Crystal record: CuZn2P2O8 (P-1)

The starting structure is a calculated one from the Open Quantum Materials Database.

How was it computed?
HSE06: hybrid DFT (our DFT code), gave the structure
r2SCAN: meta-GGA DFT (our DFT code), relaxed for itself
SevenNet-0: machine-learned potential, relaxed for itself

Computing times, on virtual CPUs of a shared AMD EPYC server
Method | k-points | One run
HSE06 (our DFT code) | 6×6×5 | 98 s on 8 CPUs
r2SCAN (our DFT code) | 6×6×5 | 2.8 min on 1 CPU
r2SCAN+D3(BJ) (our DFT code) | 6×6×5 | 84 s on 1 CPU
SevenNet-0 | n/a | under 1 s on 1 CPU
PBEsol+DMFT (w2dynamics) | 8×8×6 | not given
One run is the wall time to compute the 13-atom cell from scratch, at fixed geometry with those k-points, plus any analysis of its bands, orbitals and charges, which differs between methods. DMFT's k-points and times are for primitive cells, which can have fewer atoms, and one run covers its bands and all the iterations of its loop.

The formation energy's elemental references include orthorhombic P. Bulk CuZn2P2O8 was computed with parallel spins. At its relaxed geometry under PBEsol, the lower of two antiparallel starts ends within 15 meV per magnetic atom, so the true order is left open. That test may not hold for HSE06, which finds much larger moments.

What does the calculation predict?
Property | Method and value
Band gap (eV) | HSE06 gives 3.88, r2SCAN gives 1.64
Formation energy (eV/atom) | HSE06 gives −1.941, r2SCAN gives −1.994, SevenNet-0 gives −1.811
Spin moment per atom (μB) | HSE06 gives 0.08, r2SCAN gives 0.08
Volume per atom (Å³) | HSE06 gives 11.25, r2SCAN gives 11.06, SevenNet-0 gives 11.67

Local-orbital vdW-DF-C09 in the program SIESTA disagrees on the band gap, giving 0.60 eV. Dynamical mean-field theory (PBEsol+DMFT in w2dynamics; U = 9.4 eV and J = 0.98 eV on Cu d; a static U of 8 eV on O p and 2 eV on P p) describes the paramagnet at 600 K. Such results depend on U and J, and a gap is typically 0.6 eV off. The paramagnet is an insulator, whose states are 41% Cu d just below the gap and 86% just above. It has a gap of about 3.8 eV and unscreened d moments of up to 0.9 μB.

What is known of its stability?
At 0 K, PBEsol in our DFT code finds no imaginary vibration at the zone centre.

Where are the atoms?
data_CuZn2P2O8
_symmetry_space_group_name_H-M 'P-1'
_symmetry_Int_Tables_number 2
_cell_length_a 4.88
_cell_length_b 5.234
_cell_length_c 6.534
_cell_angle_alpha 71.91
_cell_angle_beta 87.02
_cell_angle_gamma 67.66
loop_
_atom_site_label
_atom_site_fract_x
_atom_site_fract_y
_atom_site_fract_z
O1 0.1425 0.6589 0.6632
O2 0.2349 0.2224 0.9893
O3 0.3385 0.6397 0.1718
O4 0.4037 0.1537 0.634
P1 0.3578 0.3515 0.7758
Cu1 0 0 0
Zn1 0.2841 0.2533 0.3088